Relaxed structures: InGaBi2

Films of InGaBi2 with (11-20) faces were cut to different thicknesses. Each has the bulk's composition, and bare surfaces. The in-plane lattice was held at the bulk's, and all atoms relaxed.

The (11-20) surface of InGaBi2 (P3m1), 4.6 Å film, relaxed in PBEsol (Quantum ESPRESSO):
8
Lattice="7.5943 0 0 0 7.9696 0 0 0 15.2993" pbc="T T F"
Bi 1.203 4.166 6.079
Bi 4.804 6.485 6.298
Ga 3.618 4.243 7.31
In 7.461 6.358 7.429
In 7.461 2.374 7.87
Ga 3.618 0.258 7.99
Bi 4.804 2.5 9.002
Bi 1.203 0.181 9.22

The (11-20) surface of InGaBi2 (P3m1), 6.9 Å film, relaxed in PBEsol (Quantum ESPRESSO):
12
Lattice="7.5943 0 0 0 7.9696 0 0 0 17.5985" pbc="T T F"
Bi 1.101 3.804 6.167
Bi 4.653 6.765 6.321
In 7.437 6.265 6.974
Ga 3.596 4.371 7.094
Bi 1.181 0.132 8.799
Bi 4.795 2.554 8.799
In 0.159 2.95 8.799
Ga 3.96 7.741 8.799
Ga 3.596 4.371 10.505
In 7.437 6.265 10.625
Bi 4.653 6.765 11.277
Bi 1.101 3.804 11.432

The (11-20) surface of InGaBi2 (P3m1), 9.2 Å film, relaxed in PBEsol (Quantum ESPRESSO):
16
Lattice="7.5943 0 0 0 7.9696 0 0 0 19.8978" pbc="T T F"
Bi 1.084 3.871 6.058
Bi 4.653 6.721 6.426
In 7.409 6.208 7.138
Ga 3.514 4.366 7.153
In 0.101 2.846 8.599
Bi 4.76 2.563 8.787
Ga 3.914 7.844 8.821
Bi 1.145 0.115 8.879
Bi 1.145 4.099 11.019
Ga 3.914 3.859 11.077
Bi 4.76 6.548 11.111
In 0.101 6.831 11.299
Ga 3.514 0.382 12.745
In 7.409 2.223 12.759
Bi 4.653 2.736 13.471
Bi 1.084 7.856 13.84
